Relaxed structures: MnVAs2Br2

Hydrostatic pressure was applied to MnVAs2Br2. The atoms and the lattice relaxed at each pressure.

MnVAs2Br2 (Pm), at 0.5 GPa, spin-polarized, relaxed in PBEsol (VASP):
{"group": "Pm", "cell": {"a": 5.736, "b": 3.43, "c": 6.065, "beta": 90.32}, "sites": [["As", "1a", 0.7511, 0, 0.3398], ["As", "1b", 0.7561, 0.5, 0.8375], ["Br", "1a", 0.2198, 0, 0.6458], ["Br", "1b", 0.2767, 0.5, 0.1472], ["Mn", "1a", 0.977, 0, 0.0148], ["V", "1b", 0.5193, 0.5, 0.5149]]}

MnVAs2Br2 (Pm), at 1 GPa, spin-polarized, relaxed in PBEsol (VASP):
{"group": "Pm", "cell": {"a": 5.712, "b": 3.412, "c": 6.051, "beta": 90.27}, "sites": [["As", "1a", 0.7525, 0, 0.3394], ["As", "1b", 0.755, 0.5, 0.8388], ["Br", "1a", 0.2173, 0, 0.6455], ["Br", "1b", 0.2785, 0.5, 0.1464], ["Mn", "1a", 0.9782, 0, 0.0147], ["V", "1b", 0.5185, 0.5, 0.5152]]}

MnVAs2Br2 (Pm), at 1.5 GPa, spin-polarized, relaxed in PBEsol (VASP):
{"group": "Pm", "cell": {"a": 5.69, "b": 3.395, "c": 6.036, "beta": 90.26}, "sites": [["As", "1a", 0.7539, 0, 0.3392], ["As", "1b", 0.7538, 0.5, 0.8401], ["Br", "1a", 0.2151, 0, 0.645], ["Br", "1b", 0.2801, 0.5, 0.1456], ["Mn", "1a", 0.9793, 0, 0.0148], ["V", "1b", 0.5178, 0.5, 0.5153]]}
